Relaxed structures: MgSc2Sn

In MgSc2Sn, one Sn atom in 8 was replaced by Al, Cd or Sb. All runs used one cell of 32 atoms, in which the atoms and the lattice relaxed.

MgSc2Sn (P4/mmm), relaxed in GAM (VASP):
{"group": "P4/mmm", "cell": {"a": 4.554, "c": 4.322}, "sites": [["Mg", "1a", 0, 0, 0], ["Sc", "2e", 0, 0.5, 0.5], ["Sn", "1c", 0.5, 0.5, 0]]}

MgSc2Sn (P4/mmm), relaxed in HSE06 (our DFT code):
{"group": "P4/mmm", "cell": {"a": 4.542, "c": 4.305}, "sites": [["Mg", "1a", 0, 0, 0], ["Sc", "2e", 0, 0.5, 0.5], ["Sn", "1c", 0.5, 0.5, 0]]}

Al substituting for Sn in MgSc2Sn (P4/mmm), 1 in 8, relaxed in r2SCAN (our DFT code):
{"group": "I4/mmm", "cell": {"a": 9.057, "c": 17.217}, "sites": [["Al", "2a", 0, 0, 0], ["Mg", "8f", 0.25, 0.25, 0.25], ["Mg", "8h", 0.2469, 0.2469, 0], ["Sc", "16n", 0, 0.2468, 0.1231], ["Sc", "16n", 0, 0.2499, 0.3751], ["Sn", "2b", 0, 0, 0.5], ["Sn", "4c", 0, 0.5, 0], ["Sn", "4d", 0, 0.5, 0.25], ["Sn", "4e", 0, 0, 0.2506]]}

Al substituting for Sn in MgSc2Sn (P4/mmm), 1 in 8, relaxed in PBEsol (our DFT code):
{"group": "I4/mmm", "cell": {"a": 8.975, "c": 17.036}, "sites": [["Al", "2b", 0, 0, 0.5], ["Mg", "8f", 0.25, 0.25, 0.25], ["Mg", "8h", 0.2471, 0.2471, 0.5], ["Sc", "16n", 0, 0.247, 0.3767], ["Sc", "16n", 0, 0.2499, 0.1249], ["Sn", "2a", 0, 0, 0], ["Sn", "4c", 0, 0.5, 0], ["Sn", "4d", 0, 0.5, 0.25], ["Sn", "4e", 0, 0, 0.2495]]}

Al substituting for Sn in MgSc2Sn (P4/mmm), 1 in 8, relaxed in GAM (VASP):
{"group": "I4/mmm", "cell": {"a": 9.145, "c": 16.957}, "sites": [["Al", "2b", 0, 0, 0.5], ["Mg", "8f", 0.25, 0.25, 0.25], ["Mg", "8h", 0.2471, 0.2471, 0.5], ["Sc", "16n", 0, 0.2458, 0.3776], ["Sc", "16n", 0, 0.2504, 0.1246], ["Sn", "2a", 0, 0, 0], ["Sn", "4c", 0, 0.5, 0], ["Sn", "4d", 0, 0.5, 0.25], ["Sn", "4e", 0, 0, 0.2493]]}

Al substituting for Sn in MgSc2Sn (P4/mmm), 1 in 8, relaxed in HSE06 (our DFT code):
{"group": "I4/mmm", "cell": {"a": 9.076, "c": 17.158}, "sites": [["Al", "2b", 0, 0, 0.5], ["Mg", "8f", 0.25, 0.25, 0.25], ["Mg", "8h", 0.2472, 0.2472, 0.5], ["Sc", "16n", 0, 0.247, 0.3771], ["Sc", "16n", 0, 0.2497, 0.1251], ["Sn", "2a", 0, 0, 0], ["Sn", "4c", 0, 0.5, 0], ["Sn", "4d", 0, 0.5, 0.25], ["Sn", "4e", 0, 0, 0.2493]]}

Cd substituting for Sn in MgSc2Sn (P4/mmm), 1 in 8, relaxed in r2SCAN (our DFT code):
{"group": "I4/mmm", "cell": {"a": 9.075, "c": 17.249}, "sites": [["Cd", "2b", 0, 0, 0.5], ["Mg", "8f", 0.25, 0.25, 0.25], ["Mg", "8h", 0.2465, 0.2465, 0.5], ["Sc", "16n", 0, 0.2492, 0.3753], ["Sc", "16n", 0, 0.2492, 0.1247], ["Sn", "2a", 0, 0, 0], ["Sn", "4c", 0, 0.5, 0], ["Sn", "4d", 0, 0.5, 0.25], ["Sn", "4e", 0, 0, 0.2497]]}

Cd substituting for Sn in MgSc2Sn (P4/mmm), 1 in 8, relaxed in PBEsol (our DFT code):
{"group": "I4/mmm", "cell": {"a": 9.006, "c": 17.006}, "sites": [["Cd", "2a", 0, 0, 0], ["Mg", "8f", 0.25, 0.25, 0.25], ["Mg", "8h", 0.2466, 0.2466, 0], ["Sc", "16n", 0, 0.2491, 0.3753], ["Sc", "16n", 0, 0.2497, 0.1248], ["Sn", "2b", 0, 0, 0.5], ["Sn", "4c", 0, 0.5, 0], ["Sn", "4d", 0, 0.5, 0.25], ["Sn", "4e", 0, 0, 0.2499]]}

Cd substituting for Sn in MgSc2Sn (P4/mmm), 1 in 8, relaxed in GAM (VASP):
{"group": "I4/mmm", "cell": {"a": 9.277, "c": 16.7}, "sites": [["Cd", "2a", 0, 0, 0], ["Mg", "8f", 0.25, 0.25, 0.25], ["Mg", "8h", 0.2486, 0.2486, 0], ["Sc", "16n", 0, 0.2493, 0.375], ["Sc", "16n", 0, 0.2515, 0.1254], ["Sn", "2b", 0, 0, 0.5], ["Sn", "4c", 0, 0.5, 0], ["Sn", "4d", 0, 0.5, 0.25], ["Sn", "4e", 0, 0, 0.2491]]}

Cd substituting for Sn in MgSc2Sn (P4/mmm), 1 in 8, relaxed in HSE06 (our DFT code):
{"group": "I4/mmm", "cell": {"a": 9.089, "c": 17.222}, "sites": [["Cd", "2b", 0, 0, 0.5], ["Mg", "8f", 0.25, 0.25, 0.25], ["Mg", "8h", 0.2465, 0.2465, 0.5], ["Sc", "16n", 0, 0.249, 0.1246], ["Sc", "16n", 0, 0.2493, 0.3752], ["Sn", "2a", 0, 0, 0], ["Sn", "4c", 0, 0.5, 0], ["Sn", "4d", 0, 0.5, 0.25], ["Sn", "4e", 0, 0, 0.2493]]}

Sb substituting for Sn in MgSc2Sn (P4/mmm), 1 in 8, relaxed in r2SCAN (our DFT code):
{"group": "I4/mmm", "cell": {"a": 9.065, "c": 17.271}, "sites": [["Mg", "8f", 0.25, 0.25, 0.25], ["Mg", "8h", 0.2472, 0.2472, 0], ["Sb", "2b", 0, 0, 0.5], ["Sc", "16n", 0, 0.2505, 0.3751], ["Sc", "16n", 0, 0.2505, 0.1255], ["Sn", "2a", 0, 0, 0], ["Sn", "4c", 0, 0.5, 0], ["Sn", "4d", 0, 0.5, 0.25], ["Sn", "4e", 0, 0, 0.2506]]}

Sb substituting for Sn in MgSc2Sn (P4/mmm), 1 in 8, relaxed in PBEsol (our DFT code):
{"group": "I4/mmm", "cell": {"a": 8.976, "c": 17.106}, "sites": [["Mg", "8f", 0.25, 0.25, 0.25], ["Mg", "8h", 0.2474, 0.2474, 0.5], ["Sb", "2a", 0, 0, 0], ["Sc", "16n", 0, 0.2503, 0.1248], ["Sc", "16n", 0, 0.2505, 0.3745], ["Sn", "2b", 0, 0, 0.5], ["Sn", "4c", 0, 0.5, 0], ["Sn", "4d", 0, 0.5, 0.25], ["Sn", "4e", 0, 0, 0.2495]]}

Sb substituting for Sn in MgSc2Sn (P4/mmm), 1 in 8, relaxed in GAM (VASP):
{"group": "I4/mmm", "cell": {"a": 9.117, "c": 17.237}, "sites": [["Mg", "8f", 0.25, 0.25, 0.25], ["Mg", "8h", 0.2476, 0.2476, 0], ["Sb", "2b", 0, 0, 0.5], ["Sc", "16n", 0, 0.2501, 0.3752], ["Sc", "16n", 0, 0.2505, 0.1252], ["Sn", "2a", 0, 0, 0], ["Sn", "4c", 0, 0.5, 0], ["Sn", "4d", 0, 0.5, 0.25], ["Sn", "4e", 0, 0, 0.2503]]}

Sb substituting for Sn in MgSc2Sn (P4/mmm), 1 in 8, relaxed in HSE06 (our DFT code):
{"group": "I4/mmm", "cell": {"a": 9.092, "c": 17.178}, "sites": [["Mg", "8f", 0.25, 0.25, 0.25], ["Mg", "8h", 0.2473, 0.2473, 0.5], ["Sb", "2a", 0, 0, 0], ["Sc", "16n", 0, 0.2503, 0.1249], ["Sc", "16n", 0, 0.2505, 0.3746], ["Sn", "2b", 0, 0, 0.5], ["Sn", "4c", 0, 0.5, 0], ["Sn", "4d", 0, 0.5, 0.25], ["Sn", "4e", 0, 0, 0.2493]]}
